Relaxed structures: CdZnO2

One point defect at a time was put into CdZnO2: O vacancy (next to 1 Cd and 3 Zn); Cd vacancy. The perfect cell has 36 atoms. Its lattice was held, and the atoms relaxed.

A neutral Cd vacancy in CdZnO2 (P3m1), 36-atom cell, spin-polarized, relaxed in PBE (Quantum ESPRESSO):
{"group": "R3m", "cell": {"a": 10.309, "c": 17.085}, "sites": [["Cd", "3a", 0, 0, 0.1166], ["Cd", "3a", 0, 0, 0.4415], ["Cd", "18c", 0.0091, 0.3417, 0.4473], ["O", "3a", 0, 0, 0.2478], ["O", "3a", 0, 0, 0.5722], ["O", "3a", 0, 0, 0.9208], ["O", "9b", 0.2192, 0.4383, 0.0623], ["O", "9b", 0.2208, 0.1104, 0.7232], ["O", "9b", 0.2217, 0.1108, 0.0621], ["O", "18c", 0.0011, 0.3339, 0.5778], ["Zn", "9b", 0.2173, 0.1087, 0.9459], ["Zn", "9b", 0.2177, 0.1088, 0.6106], ["Zn", "9b", 0.2206, 0.4412, 0.9464]]}
